Relaxed structures: BiScSTe2

The amount of Zn in a sheet of BiScSTe2 was varied, by putting it in place of one Sc atom in cells of 35 and 20 atoms. In each cell the atoms and the in-plane lattice relaxed.

A sheet of BiScSTe2, relaxed in r2SCAN (VASP):
5
Lattice="4.1172 0 0 -2.0586 3.5656 0 0 0 19.9469" pbc="T T F"
Te 0 2.377 6.575
Bi 2.059 1.189 8.402
S 0 0 10.296
Sc 0 2.377 11.821
Te 2.059 1.189 13.388

A sheet of BiScSTe2, relaxed in PBEsol (GPAW):
5
Lattice="4.0453 0 0 -2.0226 3.5033 0 0 0 19.9469" pbc="T T F"
Te 0 2.336 6.585
Bi 2.023 1.168 8.43
S 0 0 10.311
Sc 0 2.336 11.786
Te 2.023 1.168 13.37

A sheet of BiScSTe2, relaxed in rVV10+U (VASP):
5
Lattice="4.1441 0 0 -2.072 3.5889 0 0 0 19.9469" pbc="T T F"
Te 0 2.393 6.507
Bi 2.072 1.196 8.388
S 0 0 10.324
Sc 0 2.393 11.835
Te 2.072 1.196 13.429

Zn substituting for Sc in a sheet of BiScSTe2, 25% Zn, spin-polarized, relaxed in r2SCAN (VASP):
20
Lattice="8.2344 0 0 -4.1172 7.1312 0 0 0 19.9469" pbc="T T F"
Te 0 2.377 6.471
Te 4.117 2.371 6.491
Te -2.054 5.945 6.491
Te 2.054 5.945 6.491
Bi 2.073 1.18 8.267
Bi 6.162 1.18 8.267
Bi 0 4.77 8.267
Bi 4.117 4.754 8.488
S 2.222 3.66 10.231
S 6.012 3.66 10.231
S 4.117 6.943 10.231
S 4.117 0 10.258
Sc 4.117 2.458 11.638
Sc -2.129 5.902 11.638
Sc 2.129 5.902 11.638
Zn 0 2.377 13.165
Te 2.21 1.101 13.418
Te 6.024 1.101 13.418
Te 4.117 4.754 13.412
Te 0 4.929 13.418

Zn substituting for Sc in a sheet of BiScSTe2, 25% Zn, spin-polarized, relaxed in PBEsol (GPAW):
20
Lattice="8.08 0 0 -4.04 6.9975 0 0 0 19.9469" pbc="T T F"
Te 0 2.333 6.495
Te 4.04 2.33 6.505
Te -2.018 5.832 6.505
Te 2.018 5.832 6.505
Bi 2.024 1.164 8.322
Bi 6.056 1.164 8.322
Bi 0 4.67 8.322
Bi 4.04 4.665 8.461
S 2.14 3.568 10.241
S 5.94 3.568 10.241
S 4.04 6.859 10.241
S 4.04 0 10.27
Sc 4.04 2.405 11.603
Sc -2.083 5.795 11.603
Sc 2.083 5.795 11.603
Zn 0 2.333 13.09
Te 2.199 1.063 13.408
Te 5.881 1.063 13.408
Te 4.04 4.665 13.378
Te 0 4.872 13.408

Zn substituting for Sc in a sheet of BiScSTe2, 25% Zn, spin-polarized, relaxed in rVV10+U (VASP):
20
Lattice="8.2872 0 0 -4.1436 7.1769 0 0 0 19.9469" pbc="T T F"
Te 0 2.392 6.422
Te 4.144 2.388 6.438
Te -2.068 5.983 6.438
Te 2.068 5.983 6.438
Bi 2.076 1.193 8.283
Bi 6.211 1.193 8.283
Bi 0 4.79 8.283
Bi 4.144 4.785 8.441
S 4.144 0 10.278
S 2.211 3.669 10.259
S 6.076 3.669 10.259
S 4.144 7.016 10.259
Sc 4.144 2.472 11.642
Sc -2.141 5.941 11.642
Sc 2.141 5.941 11.642
Zn 0 2.392 13.119
Te 4.144 4.785 13.444
Te 2.241 1.098 13.453
Te 6.046 1.098 13.453
Te 0 4.98 13.453
